Relaxed structures from a DFT study of interstitial As in HfZrO4 (Cmmm)

They can include metastable forms and reference structures, such as a clean host or a free molecule. Learned potentials proposed many of the starting structures, and made any amorphous part.

A periodic cell (AsHf24O96Zr24, charge +3), relaxed in r2SCAN:
145
Lattice="-13.71 0 0 -6.855 -6.8707 9.7154 -6.855 6.8707 9.7154" pbc="T T T"
As -10.758 -0.398 1.618
Zr -3.379 0.008 1.62
O -11.658 -0.205 3.143
O -15.779 0.021 3.245
Hf -13.767 -0.009 3.242
O -4.692 -0.013 3.249
Hf -6.677 -0.146 3.33
O -8.748 0.215 3.33
O -10.26 -2.071 4.841
O -13.656 1.302 4.844
O -10.348 2.155 4.796
O -17.122 -2.103 4.873
O -6.824 -1.358 4.916
O -13.733 -1.334 4.858
Zr -17.091 0.015 4.903
Zr -10.219 0.055 4.867
O -6.735 1.293 4.866
O -17.133 2.132 4.866
Zr -13.748 3.429 4.879
Zr -6.901 3.369 4.867
O -11.593 -0.003 6.449
O -8.924 0.048 6.447
Hf -17.166 3.489 6.447
O -5.542 3.458 6.444
O -15.078 -3.502 6.493
Hf -17.165 -3.45 6.457
O -12.398 -3.411 6.51
Hf -10.311 -3.38 6.507
O -8.223 -3.442 6.468
O -5.524 -3.44 6.484
O -15.755 0.045 6.487
Hf -13.675 -0.043 6.473
Hf -6.822 0.013 6.519
O -4.745 0.001 6.49
O -15.078 3.427 6.486
O -12.379 3.431 6.471
Hf -10.309 3.422 6.498
O -8.223 3.369 6.461
O -17.073 -2.059 8.044
O -13.678 5.512 8.038
O -13.591 -5.578 8.089
O -6.801 -5.568 8.11
O -10.278 -4.738 8.088
Zr -13.756 -3.502 8.087
Zr -6.894 -3.442 8.076
O -10.256 -2.09 8.11
O -13.754 -1.357 8.123
O -6.876 -1.327 8.096
Zr -17.113 0.049 8.099
Zr -10.274 0.017 8.108
O -13.679 1.305 8.083
O -6.846 1.32 8.107
O -17.162 2.147 8.066
O -10.301 2.12 8.104
Zr -13.72 3.393 8.091
Zr -6.879 3.428 8.103
O -17.115 4.798 8.113
O -10.266 4.769 8.082
O -6.879 5.537 8.096
O -17.203 -4.716 8.16
O -15.603 -6.657 9.623
Hf -17.152 3.406 9.649
Hf -13.532 6.723 9.623
O -8.925 -6.849 9.71
O -8.204 -3.463 9.73
O -12.357 -3.412 9.669
Hf -10.254 -3.433 9.714
O -19.25 -3.332 9.689
Hf -17.232 -3.231 9.676
Hf -20.563 -0.012 9.726
O -18.47 0.006 9.702
Hf -13.704 0.021 9.695
O -11.625 -0.002 9.705
O -8.936 0.013 9.72
O -15.781 0.064 9.72
O -19.232 3.419 9.697
O -8.214 3.428 9.716
O -15.077 3.457 9.719
O -12.38 3.471 9.711
Hf -10.287 3.455 9.72
O -11.547 6.857 9.705
Hf -6.913 6.862 9.712
O -18.514 6.666 9.808
O -15.115 -3.701 9.899
O -20.526 -5.555 11.335
O -13.608 -5.58 11.335
Zr -15.675 -5.51 11.334
O -10.314 -4.753 11.335
O -17.387 -4.523 11.335
Zr -20.557 -3.438 11.335
Zr -13.493 -3.301 11.335
O -10.325 -2.112 11.335
O -17.106 -1.991 11.335
O -20.578 -1.327 11.335
O -13.724 -1.308 11.335
Zr -10.284 0.018 11.334
Zr -17.139 0.096 11.335
O -20.551 1.31 11.335
O -13.691 1.324 11.335
O -10.312 2.128 11.335
O -17.133 2.182 11.335
Zr -20.566 3.42 11.335
Zr -13.714 3.411 11.335
O -17.329 4.752 11.334
O -10.276 4.775 11.335
O -20.601 5.535 11.335
O -13.696 5.546 11.335
O -15.114 -3.7 12.771
O -21.913 -3.463 12.94
O -22.646 0.012 12.95
Hf -20.563 -0.012 12.944
O -12.356 -3.412 13.001
Hf -10.253 -3.433 12.956
O -19.249 -3.332 12.981
Hf -17.231 -3.231 12.994
O -18.47 0.007 12.967
Hf -13.704 0.022 12.975
O -11.625 -0.002 12.964
O -15.781 0.064 12.95
O -21.924 3.427 12.953
O -19.232 3.42 12.973
Hf -17.152 3.406 13.021
O -15.076 3.457 12.951
O -12.38 3.471 12.959
Hf -10.288 3.455 12.95
O -13.752 -1.356 14.547
O -23.965 -2.091 14.56
O -17.072 -2.059 14.626
O -20.586 -1.328 14.574
Zr -17.113 0.049 14.571
Zr -10.273 0.016 14.561
O -20.557 1.32 14.563
O -13.68 1.306 14.587
O -17.163 2.148 14.603
O -10.301 2.12 14.566
Zr -20.589 3.428 14.566
Zr -13.72 3.394 14.579
O -22.634 0.048 16.223
Hf -20.532 0.013 16.151
O -18.455 0.001 16.18
O -15.755 0.046 16.183
Hf -13.675 -0.042 16.197
O -11.593 -0.003 16.221
Zr -17.091 0.016 17.766
Zr -23.929 0.054 17.801

A periodic cell (AsHf24O96Zr24, charge +5), relaxed in r2SCAN:
145
Lattice="-13.71 0 0 -6.855 -6.8707 9.7154 -6.855 6.8707 9.7154" pbc="T T T"
Hf -6.802 -0.011 0.021
O -8.911 -0.005 0.096
Zr -10.277 -0.073 1.696
Zr -3.452 -0.02 1.653
O -15.788 0.01 3.233
O -11.628 -0.037 3.249
O -8.952 0.003 3.218
O -4.774 -0.008 3.248
Hf -6.838 0.062 3.235
Hf -13.71 0.004 3.289
O -3.418 -2.141 4.83
O -6.866 -1.296 4.83
O -3.502 2.083 4.838
Zr -13.697 -3.426 4.9
Zr -6.867 -3.383 4.861
O -10.282 -2.122 4.872
O -13.711 -1.314 4.872
Zr -17.126 -0.055 4.861
Zr -10.296 -0.011 4.9
O -13.693 1.34 4.866
O -6.788 1.379 4.904
O -10.31 2.096 4.864
Hf -17.164 -3.393 6.445
Hf -6.83 -0.044 6.446
Hf -17.03 3.287 6.398
O -8.229 3.44 6.381
Hf -10.291 -3.451 6.492
O -8.204 -3.467 6.466
O -15.079 -3.439 6.463
O -12.377 -3.45 6.505
O -5.523 -3.405 6.481
O -15.79 0.03 6.466
Hf -13.702 0.014 6.492
O -11.617 0.013 6.505
O -8.915 0.002 6.463
O -4.761 -0.032 6.48
O -15.056 3.442 6.474
Hf -10.338 3.445 6.456
O -12.373 3.455 6.489
O -5.46 3.809 6.809
O -13.858 -5.57 8.096
O -6.857 -5.549 8.096
O -10.28 -4.779 8.096
O -17.164 -4.733 8.096
Zr -13.755 -3.424 8.096
Zr -6.877 -3.407 8.097
O -17.123 -2.117 8.096
O -10.255 -2.121 8.097
O -13.739 -1.316 8.096
O -6.871 -1.32 8.097
Zr -17.118 -0.03 8.096
Zr -10.238 -0.013 8.096
O -13.714 1.342 8.096
O -6.83 1.296 8.096
O -17.137 2.112 8.097
O -10.132 2.134 8.096
Zr -7.261 3.206 8.096
Zr -13.696 3.439 8.097
O -10.23 4.749 8.096
O -17.102 4.789 8.098
As -18.853 5.153 8.099
O -6.894 5.516 8.098
O -13.765 5.555 8.096
O -19.17 3.808 9.388
O -18.534 6.496 9.388
Hf -10.291 -3.451 9.701
O -8.204 -3.468 9.726
O -19.233 -3.405 9.713
Hf -17.164 -3.393 9.747
O -15.079 -3.439 9.728
O -12.377 -3.45 9.687
Hf -20.54 -0.044 9.747
O -18.471 -0.032 9.712
O -15.79 0.031 9.726
Hf -13.703 0.014 9.701
O -11.617 0.014 9.687
O -8.915 0.002 9.729
O -15.055 3.441 9.72
Hf -10.337 3.445 9.736
O -12.373 3.455 9.704
O -11.621 6.849 9.703
O -8.939 6.863 9.72
Hf -6.966 -6.722 9.795
Hf -17.029 3.286 9.795
O -8.228 3.439 9.811
O -13.684 -5.533 11.329
O -17.207 -4.816 11.289
O -10.302 -4.777 11.327
Zr -20.578 -3.382 11.332
Zr -13.697 -3.426 11.291
O -10.283 -2.122 11.321
O -13.711 -1.315 11.321
Zr -17.127 -0.055 11.332
Zr -10.296 -0.011 11.292
O -13.692 1.339 11.327
O -20.496 1.379 11.289
O -10.309 2.096 11.329
O -17.151 4.71 11.316
O -20.553 5.595 11.316
O -20.493 -5.519 11.356
O -17.128 -2.141 11.362
O -20.576 -1.296 11.362
O -17.211 2.082 11.356
Zr -20.57 3.507 11.411
Zr -13.686 3.453 11.369
O -10.298 4.738 11.361
O -13.697 5.566 11.361
O -19.221 -3.429 12.945
O -12.367 -3.4 12.943
Hf -10.285 -3.441 12.904
O -18.484 -0.007 12.945
Hf -13.71 0.004 12.904
O -11.628 -0.037 12.944
O -21.897 3.43 12.933
O -15.06 3.424 12.949
Hf -17.157 -3.5 12.957
O -21.917 -3.447 12.96
O -15.043 -3.441 12.973
O -22.661 0.005 12.974
O -15.787 0.009 12.959
Hf -20.547 0.063 12.957
Hf -17.138 3.43 13.004
O -12.364 3.44 12.964
Hf -10.3 3.371 12.951
O -19.22 3.472 12.964
Zr -20.544 -3.417 14.54
Zr -13.719 -3.365 14.495
O -17.152 -2.133 14.547
O -20.552 -1.304 14.547
Zr -10.276 -0.072 14.496
Zr -17.16 -0.019 14.539
O -10.298 -2.161 14.592
O -13.696 -1.276 14.592
O -20.54 1.338 14.58
O -13.638 1.351 14.553
O -17.156 2.095 14.582
O -10.352 2.055 14.619
O -22.621 -0.005 16.097
Hf -13.819 0.146 16.113
Hf -20.511 -0.011 16.172
O -18.476 -0.022 16.204
O -15.793 -0.008 16.189
O -11.68 -0.374 16.524
Zr -17.153 -0.005 17.811
Zr -23.59 0.228 17.812

A periodic cell (AsHf24O96Zr24, charge -2, atomic moments summing to 0.8 μB), relaxed in r2SCAN:
145
Lattice="-13.71 0 0 -6.855 -6.8707 9.7154 -6.855 6.8707 9.7154" pbc="T T T"
Zr -10.268 -0.033 1.6
Zr -3.533 -0.028 1.615
O -15.801 0.044 3.231
Hf -13.72 0.025 3.222
O -11.628 0.02 3.248
Hf -6.876 0.02 3.237
O -8.934 0.021 3.262
O -4.798 -0.008 3.295
O -17.069 -2.11 4.815
O -13.709 -1.307 4.847
O -6.922 -1.296 4.823
Zr -17.106 -0.004 4.849
Zr -13.706 -3.416 4.854
Zr -6.816 -3.427 4.867
O -10.307 -2.117 4.851
Zr -10.293 -0.001 4.852
O -13.702 1.335 4.873
O -6.849 1.332 4.859
O -17.135 2.102 4.864
O -10.279 2.105 4.88
O -15.068 -3.368 6.434
O -8.243 -3.407 6.433
O -5.511 -3.082 6.393
Hf -17.174 -3.366 6.468
O -12.399 -3.404 6.498
Hf -10.342 -3.418 6.476
O -15.783 0.012 6.486
Hf -13.704 0.004 6.476
O -11.628 -0.008 6.489
O -8.935 0.013 6.477
Hf -6.846 0.003 6.45
O -4.771 0.003 6.47
O -15.046 3.424 6.477
O -12.359 3.446 6.484
O -8.196 3.429 6.465
O -5.498 3.419 6.469
Hf -17.135 3.46 6.46
Hf -10.278 3.488 6.48
O -13.724 -5.523 8.097
As -19.294 -5.341 8.093
O -16.899 -4.684 8.099
O -10.34 -4.728 8.096
Zr -13.809 -3.424 8.097
Zr -7.056 -3.304 8.096
O -17.11 -2.068 8.096
O -10.257 -2.096 8.097
O -13.723 -1.314 8.096
O -6.895 -1.273 8.097
Zr -17.147 0.037 8.097
Zr -10.262 0.036 8.097
O -13.699 1.328 8.097
O -6.85 1.311 8.096
O -17.131 2.127 8.096
O -10.287 2.139 8.097
Zr -13.707 3.441 8.096
Zr -6.853 3.405 8.097
O -17.081 4.726 8.098
O -10.23 4.782 8.097
O -6.844 5.467 8.097
O -13.709 5.55 8.096
Hf -13.666 -6.857 9.696
Hf -17.171 -3.365 9.726
O -12.398 -3.404 9.695
Hf -10.341 -3.418 9.717
Hf -20.556 0.004 9.742
O -18.481 0.004 9.723
O -15.783 0.011 9.708
Hf -13.704 0.003 9.718
O -11.628 -0.008 9.704
O -8.935 0.012 9.717
O -19.208 3.418 9.725
O -15.046 3.424 9.717
O -12.359 3.447 9.71
O -8.196 3.428 9.728
Hf -17.134 3.458 9.733
Hf -10.278 3.487 9.713
Hf -6.885 6.818 9.709
O -15.066 -3.366 9.759
O -8.242 -3.407 9.76
O -19.218 -3.083 9.8
O -18.441 6.468 9.869
O -8.961 6.603 9.919
O -20.543 -5.547 11.309
O -13.688 -5.535 11.316
O -17.205 -4.765 11.277
O -10.301 -4.771 11.299
Zr -20.524 -3.427 11.325
Zr -13.704 -3.416 11.34
O -10.307 -2.118 11.342
O -13.709 -1.307 11.347
Zr -17.107 -0.004 11.344
Zr -10.294 -0.002 11.341
O -20.56 1.332 11.335
O -13.702 1.336 11.32
O -17.135 2.102 11.33
O -10.279 2.104 11.313
Zr -20.553 3.447 11.34
Zr -13.711 3.445 11.337
O -13.686 5.561 11.329
O -17.069 -2.108 11.38
O -20.631 -1.296 11.37
O -17.031 4.712 11.393
O -10.359 4.722 11.389
O -20.572 5.523 11.405
O -15.056 -3.487 12.95
Hf -10.257 -3.475 12.943
O -22.645 0.021 12.93
O -18.509 -0.008 12.899
O -11.628 0.019 12.946
O -21.896 -3.456 12.952
O -19.216 -3.452 12.956
Hf -17.135 -3.489 12.952
O -12.35 -3.447 12.953
Hf -20.587 0.02 12.956
O -15.802 0.045 12.963
Hf -13.721 0.026 12.971
O -21.911 3.385 12.958
O -19.206 3.424 12.957
Hf -17.113 3.397 12.966
O -15.042 3.415 12.956
O -12.362 3.418 12.953
Hf -10.28 3.381 12.958
O -23.883 -2.16 14.514
O -17.215 -2.148 14.521
O -13.718 -1.348 14.503
Zr -20.567 -3.426 14.571
Zr -13.698 -3.424 14.568
O -20.542 -1.31 14.579
Zr -23.979 -0.034 14.594
Zr -17.244 -0.026 14.579
O -20.545 1.336 14.592
O -13.688 1.325 14.6
O -17.157 2.1 14.609
O -10.351 2.104 14.632
O -11.586 -0.41 16.038
O -15.816 -0.268 15.99
Hf -13.741 -0.055 16.199
O -22.632 0.005 16.208
Hf -20.521 0.013 16.212
O -18.447 0.028 16.252
Zr -24.034 -0.055 17.812
Zr -16.793 0.08 17.812
O -14.76 0.992 17.813
O -22.631 0.004 19.416
O -18.446 0.028 19.372

A periodic cell (AsHf24O96Zr24, atomic moments summing to 0.7 μB), relaxed in r2SCAN:
145
Lattice="-13.71 0 0 -6.855 -6.8707 9.7154 -6.855 6.8707 9.7154" pbc="T T T"
Zr -10.263 -0.014 1.625
Zr -3.464 -0.02 1.621
Hf -13.712 0.044 3.243
O -11.631 0.013 3.244
Hf -6.868 0.018 3.227
O -15.796 0.055 3.224
O -8.938 0.018 3.264
O -4.788 -0.001 3.253
Zr -6.832 -3.409 4.846
O -17.073 -2.091 4.796
O -13.717 -1.305 4.843
O -6.908 -1.287 4.827
Zr -17.125 0.018 4.845
Zr -13.708 -3.416 4.853
O -10.3 -2.119 4.86
Zr -10.291 -0.011 4.864
O -13.713 1.338 4.87
O -6.853 1.34 4.851
O -10.284 2.102 4.876
O -3.438 2.109 4.851
O -8.224 -3.39 6.437
Hf -17.135 -3.306 6.43
O -5.503 -3.121 6.371
Hf -6.854 0.025 6.449
O -15.062 -3.389 6.466
O -12.378 -3.422 6.488
Hf -10.312 -3.437 6.476
O -15.796 0.009 6.478
Hf -13.714 0.006 6.479
O -11.634 -0.007 6.486
O -8.938 0.013 6.48
O -4.774 0.002 6.465
Hf -17.142 3.429 6.45
O -15.06 3.426 6.481
O -12.368 3.443 6.478
Hf -10.288 3.446 6.481
O -8.201 3.444 6.479
O -5.51 3.44 6.462
O -7.361 -5.635 8.096
O -13.727 -5.529 8.097
As -19.097 -5.191 8.11
O -10.27 -4.761 8.098
O -17.085 -4.707 8.097
Zr -13.74 -3.422 8.096
Zr -7.013 -3.268 8.089
O -17.109 -2.07 8.097
O -10.263 -2.114 8.096
O -13.719 -1.313 8.096
O -6.889 -1.248 8.098
Zr -17.15 0.041 8.097
Zr -10.279 0.009 8.099
O -13.712 1.327 8.097
O -6.843 1.335 8.096
O -17.15 2.12 8.099
O -10.288 2.116 8.097
Zr -13.712 3.44 8.096
Zr -6.851 3.417 8.097
O -17.118 4.708 8.094
O -10.292 4.757 8.097
O -6.832 5.52 8.094
O -13.726 5.552 8.098
Hf -13.718 -6.857 9.704
O -15.058 -3.388 9.729
O -12.376 -3.42 9.705
Hf -10.309 -3.436 9.718
Hf -20.566 0.029 9.744
O -18.485 0.002 9.729
O -15.797 0.006 9.717
Hf -13.714 0.006 9.713
O -11.635 -0.007 9.709
O -8.939 0.013 9.718
O -19.22 3.441 9.732
Hf -17.143 3.438 9.747
O -15.062 3.426 9.709
O -12.368 3.442 9.716
Hf -10.288 3.447 9.713
O -8.202 3.442 9.714
O -8.221 -3.387 9.751
Hf -17.125 -3.305 9.765
O -19.207 -3.143 9.814
O -8.96 6.746 9.77
Hf -20.587 6.773 9.754
O -18.47 6.501 9.879
O -20.525 -5.548 11.28
O -13.717 -5.532 11.315
O -10.293 -4.769 11.313
O -17.186 -4.748 11.282
Zr -20.543 -3.411 11.341
Zr -13.703 -3.417 11.341
O -10.301 -2.117 11.335
Zr -17.127 0.02 11.347
Zr -10.296 -0.01 11.334
O -20.565 1.34 11.344
O -13.716 1.338 11.322
O -17.151 2.108 11.339
O -10.285 2.103 11.319
Zr -20.574 3.436 11.345
Zr -13.727 3.454 11.328
O -13.724 5.563 11.328
O -17.077 -2.09 11.398
O -20.612 -1.289 11.362
O -13.717 -1.304 11.35
O -17.049 4.724 11.382
O -10.305 4.739 11.358
O -20.638 5.537 11.393
O -15.061 -3.478 12.944
Hf -10.271 -3.446 12.94
O -22.651 0.018 12.934
O -18.501 0 12.939
Hf -13.714 0.046 12.947
O -12.364 3.432 12.938
Hf -10.286 3.389 12.941
O -21.907 -3.451 12.955
Hf -17.141 -3.481 12.97
O -19.219 -3.437 12.967
O -12.362 -3.43 12.956
Hf -20.581 0.017 12.966
O -11.634 0.016 12.954
O -15.8 0.054 12.971
O -21.917 3.392 12.963
O -19.218 3.441 12.954
Hf -17.127 3.42 12.971
O -15.053 3.415 12.953
O -23.92 -2.14 14.537
O -13.781 -1.334 14.515
Zr -20.578 -3.418 14.578
Zr -13.719 -3.437 14.565
O -17.162 -2.132 14.552
O -20.579 -1.309 14.58
Zr -23.974 -0.011 14.578
Zr -17.185 -0.02 14.572
O -20.575 1.337 14.594
O -13.678 1.324 14.627
O -17.15 2.098 14.599
O -10.334 2.125 14.627
O -11.628 -0.319 16.045
O -15.823 -0.125 16.137
Hf -13.751 -0.098 16.147
O -22.666 0 16.227
Hf -20.576 0.011 16.206
O -18.492 0.004 16.22
Zr -24.041 -0.137 17.822
Zr -17.086 0.004 17.814
O -22.663 0.005 19.403
O -18.489 0.006 19.407

A periodic cell (AsHf24O96Zr24, charge +2, atomic moments summing to 0.7 μB), relaxed in r2SCAN:
145
Lattice="-13.71 0 0 -6.855 -6.8707 9.7154 -6.855 6.8707 9.7154" pbc="T T T"
As -11.078 -0.408 1.609
Zr -3.366 -0.027 1.622
O -15.784 -0.001 3.248
O -4.696 -0.039 3.249
Hf -6.682 -0.181 3.326
Hf -13.746 -0.044 3.263
O -8.764 0.132 3.313
O -11.702 -0.21 3.504
O -10.32 2.143 4.808
O -17.124 -2.136 4.867
O -10.214 -2.111 4.874
O -13.817 -1.379 4.886
O -6.828 -1.394 4.918
Zr -17.08 -0.02 4.901
Zr -10.213 0.029 4.876
O -13.724 1.276 4.871
O -6.762 1.255 4.865
O -3.43 2.095 4.864
Zr -6.916 3.332 4.869
Zr -13.764 3.389 4.875
O -5.549 3.425 6.446
Hf -17.172 -3.481 6.459
O -15.086 -3.542 6.491
O -8.226 -3.483 6.471
O -5.532 -3.48 6.484
O -12.403 -3.445 6.508
Hf -10.314 -3.42 6.499
Hf -13.681 -0.075 6.481
O -15.771 0.023 6.506
O -11.608 -0.033 6.482
O -8.911 0.009 6.514
Hf -6.833 -0.025 6.524
O -4.752 -0.022 6.484
O -8.23 3.331 6.466
Hf -17.17 3.449 6.455
O -15.082 3.389 6.486
O -12.387 3.391 6.47
Hf -10.318 3.391 6.497
O -17.092 -2.081 8.039
O -13.68 5.476 8.035
O -13.615 -5.616 8.089
O -6.858 -5.596 8.087
O -10.286 -4.775 8.091
O -17.179 -4.731 8.149
Zr -13.768 -3.539 8.085
Zr -6.907 -3.481 8.08
O -10.27 -2.131 8.115
O -13.773 -1.397 8.131
O -6.869 -1.364 8.104
Zr -17.132 0.034 8.098
Zr -10.28 -0.019 8.11
O -13.697 1.272 8.095
O -6.836 1.287 8.116
O -17.18 2.126 8.088
O -10.31 2.091 8.107
Zr -13.73 3.358 8.091
Zr -6.889 3.394 8.1
O -10.27 4.736 8.089
O -17.071 4.76 8.08
O -6.957 5.493 8.069
O -18.549 6.641 9.473
O -15.617 -6.74 9.637
Hf -13.537 6.688 9.628
O -12.379 -3.463 9.678
Hf -10.27 -3.468 9.716
O -8.212 -3.499 9.738
O -19.254 -3.377 9.684
Hf -17.23 -3.251 9.674
Hf -20.57 -0.046 9.729
O -18.481 -0.026 9.711
O -15.793 0.033 9.719
Hf -13.717 -0.022 9.699
O -11.641 -0.042 9.716
O -8.939 -0.021 9.73
O -19.239 3.429 9.696
Hf -17.152 3.428 9.661
O -15.075 3.43 9.725
O -12.381 3.429 9.705
Hf -10.288 3.416 9.722
O -8.215 3.379 9.721
O -11.55 6.83 9.706
Hf -6.898 6.825 9.69
O -15.133 -3.735 9.884
O -20.498 -5.597 11.334
Zr -15.775 -5.635 11.333
O -13.678 -5.635 11.335
O -10.324 -4.789 11.335
O -17.406 -4.535 11.335
Zr -20.557 -3.479 11.335
Zr -13.544 -3.368 11.335
O -10.328 -2.147 11.335
O -17.109 -2.011 11.336
O -20.574 -1.367 11.336
O -13.746 -1.359 11.335
Zr -10.295 -0.02 11.333
Zr -17.146 0.086 11.335
O -20.543 1.285 11.335
O -13.701 1.284 11.335
O -10.321 2.092 11.335
O -17.141 2.17 11.335
Zr -20.565 3.391 11.335
Zr -13.707 3.373 11.335
O -10.28 4.741 11.336
O -17.315 4.769 11.332
O -20.642 5.498 11.335
O -13.672 5.499 11.335
O -15.133 -3.734 12.787
O -21.923 -3.499 12.932
O -22.649 -0.02 12.941
Hf -20.57 -0.045 12.941
O -21.925 3.377 12.948
O -15.075 3.429 12.944
Hf -10.288 3.415 12.949
O -12.379 -3.464 12.993
Hf -10.27 -3.469 12.954
O -19.255 -3.379 12.988
Hf -17.23 -3.252 12.998
O -18.48 -0.024 12.96
O -15.792 0.033 12.951
Hf -13.715 -0.021 12.97
O -11.64 -0.041 12.955
O -19.239 3.431 12.975
Hf -17.152 3.43 13.008
O -12.381 3.428 12.966
O -13.771 -1.397 14.54
O -17.091 -2.079 14.631
O -10.269 -2.131 14.556
O -20.581 -1.363 14.566
Zr -17.129 0.035 14.571
Zr -10.279 -0.02 14.558
O -20.547 1.288 14.555
O -13.697 1.271 14.576
O -17.18 2.128 14.58
O -10.31 2.09 14.564
Zr -20.6 3.396 14.57
Zr -13.731 3.359 14.58
Hf -20.54 -0.025 16.146
Hf -13.681 -0.076 16.188
O -22.621 0.009 16.16
O -18.461 -0.022 16.184
O -15.769 0.024 16.168
O -11.607 -0.033 16.191
Zr -23.921 0.028 17.789
Zr -17.084 -0.019 17.769
O -15.784 -0.002 19.422

A periodic cell (AsHf24O96Zr24, charge +4, atomic moments summing to 0.8 μB), relaxed in r2SCAN:
145
Lattice="-13.71 0 0 -6.855 -6.8707 9.7154 -6.855 6.8707 9.7154" pbc="T T T"
O -2.093 0.004 0.02
O -8.866 -0.029 0.167
Zr -10.288 -0.066 1.699
Zr -3.461 -0.03 1.664
O -15.788 -0.018 3.224
O -8.954 -0.019 3.217
Hf -6.848 0.036 3.245
Hf -13.71 -0.031 3.281
O -11.631 -0.04 3.263
O -4.779 -0.015 3.258
Zr -6.857 -3.397 4.85
O -3.421 -2.136 4.826
O -6.868 -1.316 4.842
O -3.436 2.074 4.82
O -10.283 -2.133 4.879
O -13.714 -1.337 4.871
Zr -17.122 -0.051 4.863
Zr -10.292 -0.02 4.897
O -13.706 1.309 4.861
O -6.829 1.34 4.88
O -10.292 2.084 4.864
Hf -17.163 -3.385 6.44
Hf -17.068 3.29 6.392
O -8.205 3.417 6.446
O -12.388 -3.506 6.51
Hf -10.299 -3.47 6.491
O -8.206 -3.478 6.461
O -15.084 -3.438 6.452
O -5.523 -3.424 6.481
O -15.798 0.006 6.477
Hf -13.715 -0.007 6.489
O -11.63 -0.017 6.485
O -8.926 -0.008 6.478
Hf -6.85 -0.04 6.452
O -4.768 -0.024 6.468
O -15.046 3.419 6.467
O -12.365 3.435 6.486
Hf -10.309 3.42 6.473
O -5.48 3.534 6.571
O -14.05 -5.625 8.096
O -6.865 -5.535 8.096
O -10.262 -4.791 8.096
O -17.121 -4.723 8.096
Zr -13.769 -3.437 8.096
Zr -6.881 -3.405 8.096
O -17.144 -2.111 8.096
O -10.28 -2.138 8.096
O -13.738 -1.346 8.096
O -6.869 -1.329 8.096
Zr -17.148 -0.021 8.096
Zr -10.272 -0.026 8.097
O -13.709 1.313 8.096
O -6.833 1.275 8.097
O -17.133 2.118 8.096
O -10.251 2.104 8.096
Zr -7.045 3.24 8.096
Zr -13.705 3.419 8.096
O -10.252 4.748 8.096
O -16.971 4.848 8.096
As -18.741 5.384 8.096
O -13.749 5.544 8.096
O -6.918 5.584 8.095
O -18.465 6.627 9.412
O -19.189 3.537 9.62
O -12.389 -3.505 9.682
Hf -10.299 -3.469 9.701
O -8.206 -3.478 9.731
O -19.233 -3.424 9.712
O -15.085 -3.438 9.739
Hf -20.56 -0.04 9.74
O -18.478 -0.024 9.725
O -15.797 0.006 9.716
Hf -13.715 -0.007 9.704
O -11.63 -0.017 9.707
O -8.926 -0.009 9.716
O -15.046 3.419 9.725
O -12.365 3.435 9.707
Hf -10.309 3.419 9.719
O -8.205 3.416 9.746
Hf -6.983 -6.713 9.793
Hf -17.163 -3.385 9.752
Hf -17.067 3.291 9.8
Hf -13.632 6.828 9.76
O -13.672 -5.555 11.341
O -17.199 -4.809 11.293
O -10.298 -4.784 11.335
Zr -20.567 -3.397 11.343
Zr -13.71 -3.45 11.322
O -10.283 -2.133 11.314
O -13.714 -1.337 11.321
Zr -17.122 -0.05 11.33
Zr -10.292 -0.021 11.295
O -20.538 1.34 11.312
O -13.706 1.308 11.332
O -10.291 2.084 11.328
Zr -20.528 3.474 11.35
O -17.155 4.719 11.321
O -10.296 4.734 11.345
O -20.531 5.588 11.291
O -20.507 -5.529 11.373
O -17.131 -2.136 11.366
O -20.578 -1.317 11.35
O -17.147 2.075 11.371
Zr -13.681 3.423 11.355
O -13.671 5.54 11.362
O -19.209 -3.445 12.948
Hf -10.277 -3.441 12.908
Hf -20.558 0.036 12.947
O -18.489 -0.015 12.934
Hf -13.71 -0.03 12.911
O -11.631 -0.04 12.929
O -21.896 3.421 12.935
O -15.054 3.429 12.949
Hf -10.274 3.372 12.941
Hf -17.129 -3.498 12.967
O -21.91 -3.441 12.959
O -15.041 -3.449 12.972
O -12.36 -3.418 12.951
O -22.665 -0.019 12.976
O -15.788 -0.017 12.968
Hf -17.131 3.431 13
O -12.354 3.426 12.96
O -19.214 3.452 12.956
O -20.524 -1.331 14.546
Zr -10.289 -0.066 14.494
Zr -17.172 -0.03 14.529
O -13.651 1.343 14.534
Zr -20.536 -3.448 14.553
Zr -13.674 -3.396 14.557
O -10.301 -2.152 14.587
O -17.151 -2.136 14.562
O -13.676 -1.282 14.617
O -20.528 1.316 14.567
O -17.154 2.088 14.572
O -10.344 2.061 14.614
Zr -20.565 3.421 14.585
O -22.576 -0.03 16.026
Hf -20.487 -0.043 16.148
Hf -13.838 0.159 16.114
O -18.466 0.006 16.215
O -15.804 0.005 16.172
O -25.32 -0.242 16.497
Zr -17.135 -0.022 17.812
Zr -23.36 0.291 17.811
O -18.466 0.005 19.408
